Relaxed structures: Sn3Pb2Si3

Biaxial strain was applied to Sn3Pb2Si3 in the (10-10) plane. Positive strain is tensile. The atoms and the rest of the lattice relaxed, so that the only stress is the imposed one.

Sn3Pb2Si3 (P3m1), relaxed in PBEsol+D3(BJ) (VASP):
{"group": "P3m1", "cell": {"a": 4.364, "c": 14.352}, "sites": [["Pb", "1a", 0, 0, 0.2809], ["Pb", "1c", "2/3", "1/3", 0.7225], ["Si", "1a", 0, 0, 0.468], ["Si", "1a", 0, 0, 0.784], ["Si", "1c", "2/3", "1/3", 0.2195], ["Sn", "1a", 0, 0, 0.9637], ["Sn", "1c", "2/3", "1/3", 0.0399], ["Sn", "1c", "2/3", "1/3", 0.5215]]}

Sn3Pb2Si3 (P3m1), relaxed in optPBE-vdW (VASP):
{"group": "P3m1", "cell": {"a": 4.476, "c": 14.745}, "sites": [["Pb", "1a", 0, 0, 0.2802], ["Pb", "1c", "2/3", "1/3", 0.7236], ["Si", "1a", 0, 0, 0.467], ["Si", "1a", 0, 0, 0.7849], ["Si", "1c", "2/3", "1/3", 0.2189], ["Sn", "1a", 0, 0, 0.9641], ["Sn", "1c", "2/3", "1/3", 0.04], ["Sn", "1c", "2/3", "1/3", 0.5213]]}

Sn3Pb2Si3 (P3m1), -0.5% biaxial strain in the (10-10) plane, relaxed in r2SCAN (our DFT code):
{"group": "Cm", "cell": {"a": 7.654, "b": 4.385, "c": 14.445, "beta": 90.01}, "sites": [["Pb", "2a", 0.167, 0.5, 0.7234], ["Pb", "2a", 0.4998, 0.5, 0.2804], ["Si", "2a", 0.1672, 0.5, 0.2195], ["Si", "2a", 0.4995, 0.5, 0.4672], ["Si", "2a", 0.4996, 0.5, 0.7843], ["Sn", "2a", 0.1668, 0.5, 0.5213], ["Sn", "2a", 0.1672, 0.5, 0.04], ["Sn", "2a", 0.4996, 0.5, 0.964]]}

Sn3Pb2Si3 (P3m1), -0.5% biaxial strain in the (10-10) plane, relaxed in PBEsol (our DFT code):
{"group": "Cm", "cell": {"a": 7.627, "b": 4.369, "c": 14.367, "beta": 90.01}, "sites": [["Pb", "2a", 0.1671, 0.5, 0.7233], ["Pb", "2a", 0.4998, 0.5, 0.2805], ["Si", "2a", 0.1673, 0.5, 0.2201], ["Si", "2a", 0.4994, 0.5, 0.4676], ["Si", "2a", 0.4995, 0.5, 0.7836], ["Sn", "2a", 0.1669, 0.5, 0.5211], ["Sn", "2a", 0.1672, 0.5, 0.04], ["Sn", "2a", 0.4995, 0.5, 0.9638]]}

Sn3Pb2Si3 (P3m1), -0.5% biaxial strain in the (10-10) plane, relaxed in PBEsol+D3(BJ) (VASP):
{"group": "Cm", "cell": {"a": 7.582, "b": 4.342, "c": 14.282, "beta": 90.01}, "sites": [["Pb", "2a", 0.1671, 0.5, 0.7225], ["Pb", "2a", 0.4998, 0.5, 0.2808], ["Si", "2a", 0.1674, 0.5, 0.2197], ["Si", "2a", 0.4994, 0.5, 0.4683], ["Si", "2a", 0.4995, 0.5, 0.7837], ["Sn", "2a", 0.1669, 0.5, 0.5214], ["Sn", "2a", 0.1672, 0.5, 0.0398], ["Sn", "2a", 0.4994, 0.5, 0.9638]]}

Sn3Pb2Si3 (P3m1), +0.5% biaxial strain in the (10-10) plane, relaxed in r2SCAN (our DFT code):
{"group": "Cm", "cell": {"a": 7.613, "b": 4.429, "c": 14.59, "beta": 90.01}, "sites": [["Pb", "2a", 0.3337, 0, 0.7233], ["Pb", "2a", 0.4998, 0.5, 0.2805], ["Si", "2a", 0.3339, 0, 0.219], ["Si", "2a", 0.4995, 0.5, 0.4668], ["Si", "2a", 0.4996, 0.5, 0.7849], ["Sn", "2a", 0.3335, 0, 0.5215], ["Sn", "2a", 0.3339, 0, 0.0401], ["Sn", "2a", 0.4995, 0.5, 0.9639]]}

Sn3Pb2Si3 (P3m1), +0.5% biaxial strain in the (10-10) plane, relaxed in PBEsol (our DFT code):
{"group": "Cm", "cell": {"a": 7.583, "b": 4.413, "c": 14.512, "beta": 90.01}, "sites": [["Pb", "2a", 0.3337, 0, 0.7232], ["Pb", "2a", 0.4998, 0.5, 0.2806], ["Si", "2a", 0.334, 0, 0.2195], ["Si", "2a", 0.4994, 0.5, 0.4671], ["Si", "2a", 0.4995, 0.5, 0.7843], ["Sn", "2a", 0.3335, 0, 0.5214], ["Sn", "2a", 0.3339, 0, 0.0402], ["Sn", "2a", 0.4995, 0.5, 0.9637]]}

Sn3Pb2Si3 (P3m1), +0.5% biaxial strain in the (10-10) plane, relaxed in PBEsol+D3(BJ) (VASP):
{"group": "Cm", "cell": {"a": 7.535, "b": 4.385, "c": 14.425, "beta": 90.01}, "sites": [["Pb", "2a", 0.3338, 0, 0.7224], ["Pb", "2a", 0.4996, 0.5, 0.2809], ["Si", "2a", 0.3339, 0, 0.2192], ["Si", "2a", 0.4994, 0.5, 0.4678], ["Si", "2a", 0.4996, 0.5, 0.7844], ["Sn", "2a", 0.3336, 0, 0.5217], ["Sn", "2a", 0.3339, 0, 0.0399], ["Sn", "2a", 0.4995, 0.5, 0.9637]]}

Sn3Pb2Si3 (P3m1), +1% biaxial strain in the (10-10) plane, relaxed in r2SCAN (our DFT code):
{"group": "Cm", "cell": {"a": 7.594, "b": 4.451, "c": 14.663, "beta": 90.01}, "sites": [["Pb", "2a", 0.3339, 0, 0.7233], ["Pb", "2a", 0.4997, 0.5, 0.2805], ["Si", "2a", 0.3345, 0, 0.2187], ["Si", "2a", 0.499, 0.5, 0.4666], ["Si", "2a", 0.4991, 0.5, 0.7852], ["Sn", "2a", 0.3337, 0, 0.5216], ["Sn", "2a", 0.3344, 0, 0.0402], ["Sn", "2a", 0.4991, 0.5, 0.9639]]}

Sn3Pb2Si3 (P3m1), +1% biaxial strain in the (10-10) plane, relaxed in PBEsol (our DFT code) (doubtful: the k-mesh, or the interpolation on it, may be too coarse):
{"group": "Cm", "cell": {"a": 7.542, "b": 4.435, "c": 14.584, "beta": 90.06}, "sites": [["Pb", "2a", 0.0007, 0, 0.7192], ["Pb", "2a", 0.333, 0, 0.2769], ["Si", "2a", 0.3367, 0, 0.7808], ["Si", "2a", 0.497, 0.5, 0.2154], ["Si", "2a", 0.498, 0.5, 0.5332], ["Sn", "2a", 0.3332, 0, 0.4785], ["Sn", "2a", 0.3354, 0, 0.9593], ["Sn", "2a", 0.4993, 0.5, 0.0367]]}

Sn3Pb2Si3 (P3m1), +1% biaxial strain in the (10-10) plane, relaxed in PBEsol+D3(BJ) (VASP) (doubtful: the k-mesh, or the interpolation on it, may be too coarse):
{"group": "Cm", "cell": {"a": 7.491, "b": 4.407, "c": 14.497, "beta": 90.06}, "sites": [["Pb", "2a", 0.0007, 0, 0.7189], ["Pb", "2a", 0.333, 0, 0.2777], ["Si", "2a", 0.3369, 0, 0.7812], ["Si", "2a", 0.4969, 0.5, 0.2153], ["Si", "2a", 0.4979, 0.5, 0.5325], ["Sn", "2a", 0.3333, 0, 0.4781], ["Sn", "2a", 0.3354, 0, 0.9595], ["Sn", "2a", 0.4992, 0.5, 0.0367]]}

Sn3Pb2Si3 (P3m1), +1% biaxial strain in the (10-10) plane, relaxed in optPBE-vdW (VASP) (doubtful: the k-mesh, or the interpolation on it, may be too coarse):
{"group": "Cm", "cell": {"a": 7.695, "b": 4.521, "c": 14.892, "beta": 90.04}, "sites": [["Pb", "2a", 0.0009, 0, 0.7197], ["Pb", "2a", 0.3328, 0, 0.2765], ["Si", "2a", 0.3366, 0, 0.7817], ["Si", "2a", 0.4971, 0.5, 0.2144], ["Si", "2a", 0.4982, 0.5, 0.5334], ["Sn", "2a", 0.3333, 0, 0.4786], ["Sn", "2a", 0.3351, 0, 0.9595], ["Sn", "2a", 0.4992, 0.5, 0.0363]]}

Sn3Pb2Si3 (P3m1), +1% biaxial strain in the (10-10) plane, other dimensions held, relaxed in r2SCAN (our DFT code):
{"group": "Cm", "cell": {"a": 7.634, "b": 4.451, "c": 14.663, "beta": 90.0}, "sites": [["Pb", "2a", 0.3337, 0, 0.7235], ["Pb", "2a", 0.4997, 0.5, 0.2804], ["Si", "2a", 0.3341, 0, 0.2188], ["Si", "2a", 0.4994, 0.5, 0.4667], ["Si", "2a", 0.4994, 0.5, 0.7851], ["Sn", "2a", 0.3336, 0, 0.5215], ["Sn", "2a", 0.334, 0, 0.04], ["Sn", "2a", 0.4994, 0.5, 0.9641]]}

Sn3Pb2Si3 (P3m1), +1% biaxial strain in the (10-10) plane, other dimensions held, relaxed in PBEsol (our DFT code):
{"group": "Cm", "cell": {"a": 7.605, "b": 4.435, "c": 14.584, "beta": 90.0}, "sites": [["Pb", "2a", 0.3337, 0, 0.7233], ["Pb", "2a", 0.4998, 0.5, 0.2805], ["Si", "2a", 0.3343, 0, 0.2193], ["Si", "2a", 0.4992, 0.5, 0.7845], ["Si", "2a", 0.4993, 0.5, 0.4669], ["Sn", "2a", 0.3335, 0, 0.5214], ["Sn", "2a", 0.3341, 0, 0.0402], ["Sn", "2a", 0.4994, 0.5, 0.9638]]}

Sn3Pb2Si3 (P3m1), +1% biaxial strain in the (10-10) plane, other dimensions held, relaxed in PBEsol+D3(BJ) (VASP):
{"group": "Cm", "cell": {"a": 7.558, "b": 4.407, "c": 14.497, "beta": 90.0}, "sites": [["Pb", "2a", 0.3338, 0, 0.7226], ["Pb", "2a", 0.4997, 0.5, 0.2808], ["Si", "2a", 0.3341, 0, 0.2189], ["Si", "2a", 0.4993, 0.5, 0.4676], ["Si", "2a", 0.4994, 0.5, 0.7846], ["Sn", "2a", 0.3336, 0, 0.5218], ["Sn", "2a", 0.3341, 0, 0.0398], ["Sn", "2a", 0.4994, 0.5, 0.9638]]}
